Relaxed structures: CrNiP2

In CrNiP2, every Cr atom was replaced by Mn, Mo or W. Each began in the structure of CrNiP2, and the atoms and the lattice relaxed within its symmetry.

MnNiP2 (P-3m1), spin-polarized, unstable to distortion according to a learned potential, relaxed in PBEsol (VASP):
{"group": "P-3m1", "cell": {"a": 3.301, "c": 5.156}, "sites": [["Mn", "1a", 0, 0, 0], ["Ni", "1b", 0, 0, 0.5], ["P", "2d", "1/3", "2/3", 0.2578]]}

MoNiP2 (P-3m1), held on the lattice of CrNiP2, relaxed in PBEsol (VASP):
{"group": "P-3m1", "cell": {"a": 3.246, "c": 5.314}, "sites": [["Mo", "1a", 0, 0, 0], ["Ni", "1b", 0, 0, 0.5], ["P", "2d", "1/3", "2/3", 0.286]]}
